Cs2KLa3Te3Se3 (P1)

This crystal was built from CsAcTe2 (R-3m) by replacing 33.3% of the Cs by K in an ordered pattern, then replacing Ac by La, then replacing 50% of the Te by Se in an ordered pattern.

Our DFT code relaxed the cell in r2SCAN, with our DFT code's soft PAW datasets, plane waves to 500 eV, Gaussian smearing of 0.02 eV. That geometry also served for the hybrid HSE06 (VASP). A copy was also relaxed with PBEsol (our DFT code).

Computing times, on virtual CPUs of a shared AMD EPYC server
Method | k-points | One run
r2SCAN (our DFT code) | 4×4×3 | 2.6 min on 2 CPUs
PBEsol (our DFT code) | 4×4×3 | 2.3 min on 1 CPU
r2SCAN+D3(BJ)-ATM (our DFT code) | 4×4×3 | 2 min on 1 CPU
HSE06 (VASP) | 2×2×2 | not given
HISS+SOC (our DFT code) | 2×2×2 | 3.5 min on 12 CPUs
One run is the wall time to compute the 12-atom cell from scratch, at fixed geometry with those k-points, plus any analysis of its bands, orbitals and charges, which differs between methods.

Spin-orbit coupling is left out of the properties listed below, though the crystal holds Te.

Triclinic, P1 (No. 1), with a = 7.988 Å, b = 7.993 Å, c = 8.829 Å, α = 73.3°, β = 80.9°, γ = 60.1°
Se (0.327, 0.102, 0.690), (0.672, 0.438, 0.686), (0.331, 0.559, 0.323)
Te (0.993, 0.774, 0.718), (0.004, 0.223, 0.289), (0.684, 0.896, 0.291)
K (0.001, 0.013, 0.989)
Cs (0.633, 0.668, 0.998), (0.350, 0.335, 0.998)
La (0.010, 0.487, 0.506), (0.650, 0.180, 0.507), (0.344, 0.823, 0.504)

Property | r2SCAN | HSE06 | PBEsol
Band gap (eV) | 2.23 | 2.55 | 1.76
Formation energy (eV/atom) | −1.917 | n/a | −1.611
Volume per atom (Å³) | 39.00 | n/a | 37.24
Mean static permittivity | 13.1 | n/a | 14.0
Bulk modulus (GPa) | n/a | n/a | 29

In r2SCAN the gap is indirect; the valence edge is mainly Te p and Se p; the conduction edge is mainly La d. LDA in the program GPAW has no result, as it didn't converge within the allowed steps.

At 0 K, r2SCAN finds no imaginary vibration at the zone centre. Its r2SCAN energy of mixing from Cs2KLa3Te6 and Cs2KLa3Se6 in the C2/m structure is +7 meV/atom.